Relaxed structures: TiNb2Mo3

One point defect at a time was put into TiNb2Mo3: Nb vacancy (next to 10 Nb and 4 Ti); Mo vacancy (next to 8 Mo). The perfect cell has 24 atoms. Its lattice was held, and the atoms relaxed.

TiNb2Mo3 (Cmm2), relaxed in PBEsol:
{"group": "Cmm2", "cell": {"a": 3.17, "b": 4.505, "c": 13.535}, "sites": [["Mo", "2a", 0, 0, 0.6716], ["Mo", "2a", 0, 0, 0.9909], ["Mo", "2b", 0, 0.5, 0.8311], ["Nb", "2a", 0, 0, 0.337], ["Nb", "2b", 0, 0.5, 0.1587], ["Ti", "2b", 0, 0.5, 0.5108]]}

A neutral Nb vacancy (next to 10 Nb and 4 Ti) in TiNb2Mo3 (Cmm2), 24-atom cell, relaxed in r2SCAN:
23
Lattice="3.1943 4.5409 0 -3.1943 4.5409 0 3.1943 0 13.6663" pbc="T T T"
Mo 1.597 2.27 0.101
Mo 0 4.541 0.111
Mo 3.194 4.541 0.133
Mo 1.597 6.811 0.101
Mo 0 2.271 2.313
Mo -1.597 4.541 2.296
Mo 1.597 4.541 2.296
Mo 0 6.811 2.313
Mo 1.597 2.27 4.467
Mo 0 4.541 4.499
Mo 3.194 4.541 4.53
Mo 1.597 6.811 4.467
Ti 0 2.394 6.627
Ti 0 6.688 6.627
Ti 1.769 4.541 6.835
Ti 4.619 4.541 6.835
Nb 1.597 2.27 9.052
Nb 0 4.541 9.089
Nb 1.597 6.811 9.052
Nb 1.63 4.541 11.426
Nb 4.759 4.541 11.426
Nb 3.194 2.236 11.503
Nb 3.194 6.846 11.503

A neutral Nb vacancy (next to 10 Nb and 4 Ti) in TiNb2Mo3 (Cmm2), 24-atom cell, relaxed in PBEsol:
23
Lattice="3.1704 4.505 0 -3.1704 4.505 0 3.1704 0 13.5353" pbc="T T T"
Mo 1.585 2.252 0.09
Mo 0 4.505 0.101
Mo 3.17 4.505 0.119
Mo 1.585 6.757 0.09
Mo 0 2.252 2.292
Mo -1.585 4.505 2.276
Mo 1.585 4.505 2.276
Mo 0 6.758 2.292
Mo 1.585 2.252 4.439
Mo 1.585 6.757 4.439
Mo 0 4.505 4.464
Mo 3.17 4.505 4.494
Ti 0 2.364 6.584
Ti 0 6.646 6.584
Ti 1.745 4.505 6.766
Ti 4.595 4.505 6.766
Nb 1.585 2.252 8.971
Nb 0 4.505 8.999
Nb 1.585 6.757 8.971
Nb 1.614 4.505 11.305
Nb 4.727 4.505 11.305
Nb 3.17 2.224 11.378
Nb 3.17 6.786 11.378

A neutral Mo vacancy (next to 8 Mo) in TiNb2Mo3 (Cmm2), 24-atom cell, relaxed in r2SCAN:
23
Lattice="3.1943 4.5409 0 -3.1943 4.5409 0 3.1943 0 13.6663" pbc="T T T"
Mo 1.597 2.253 0.183
Mo -0.018 4.541 0.197
Mo 3.212 4.541 0.197
Mo 1.597 6.829 0.183
Mo 0 2.27 2.308
Mo 1.597 4.541 2.307
Mo 0 6.811 2.308
Mo 1.597 2.254 4.41
Mo -0.027 4.541 4.433
Mo 3.221 4.541 4.433
Mo 1.597 6.828 4.41
Ti 0 2.27 6.569
Ti -1.597 4.541 6.628
Ti 0 6.811 6.569
Ti 1.597 4.541 6.734
Nb 1.597 2.299 9.04
Nb 1.597 6.783 9.04
Nb -0.014 4.541 9.1
Nb 3.208 4.541 9.1
Nb 1.597 4.541 11.547
Nb 4.792 4.541 11.542
Nb 3.194 2.27 11.558
Nb 3.194 6.811 11.558

A neutral Mo vacancy (next to 8 Mo) in TiNb2Mo3 (Cmm2), 24-atom cell, relaxed in PBEsol:
23
Lattice="3.1704 4.505 0 -3.1704 4.505 0 3.1704 0 13.5353" pbc="T T T"
Mo 1.585 2.242 0.17
Mo -0.02 4.505 0.189
Mo 3.191 4.505 0.189
Mo 1.585 6.768 0.17
Mo 0 2.252 2.288
Mo 1.585 4.505 2.285
Mo 0 6.757 2.288
Mo 1.585 2.242 4.381
Mo -0.025 4.505 4.397
Mo 3.195 4.505 4.397
Mo 1.585 6.768 4.381
Ti 0 2.252 6.528
Ti 0 6.757 6.528
Ti -1.585 4.505 6.572
Ti 1.585 4.505 6.659
Nb 1.585 2.274 8.961
Nb -0.01 4.505 9.005
Nb 3.181 4.505 9.005
Nb 1.585 6.736 8.961
Nb 3.17 2.252 11.435
Nb 1.585 4.505 11.424
Nb 4.756 4.505 11.419
Nb 3.17 6.757 11.435
